Relaxed structures: PbHgZnTe3

In PbHgZnTe3 at 1 GPa, every Pb atom was replaced by Cd or Sn. Each began in the structure of PbHgZnTe3, and the atoms and the lattice relaxed at 1 GPa within its symmetry.

CdHgZnTe3 (I4mm), at 1 GPa, relaxed in r2SCAN (VASP):
{"group": "I4mm", "cell": {"a": 4.196, "c": 17.967}, "sites": [["Cd", "2a", 0, 0, 0.499], ["Hg", "2a", 0, 0, 0.8331], ["Te", "2a", 0, 0, 0.0093], ["Te", "2a", 0, 0, 0.3291], ["Te", "2a", 0, 0, 0.6645], ["Zn", "2a", 0, 0, 0.165]]}

SnHgZnTe3 (I4mm), at 1 GPa, relaxed in r2SCAN (VASP):
{"group": "I4mm", "cell": {"a": 4.272, "c": 18.087}, "sites": [["Hg", "2a", 0, 0, 0.8362], ["Sn", "2a", 0, 0, 0.5013], ["Te", "2a", 0, 0, 0.0087], ["Te", "2a", 0, 0, 0.3225], ["Te", "2a", 0, 0, 0.6629], ["Zn", "2a", 0, 0, 0.1684]]}

SnHgZnTe3 (I4mm), at 1 GPa, relaxed in PBEsol (GPAW):
{"group": "I4mm", "cell": {"a": 4.221, "c": 17.736}, "sites": [["Hg", "2a", 0, 0, 0.8361], ["Sn", "2a", 0, 0, 0.4996], ["Te", "2a", 0, 0, 0.0086], ["Te", "2a", 0, 0, 0.3236], ["Te", "2a", 0, 0, 0.6648], ["Zn", "2a", 0, 0, 0.1674]]}
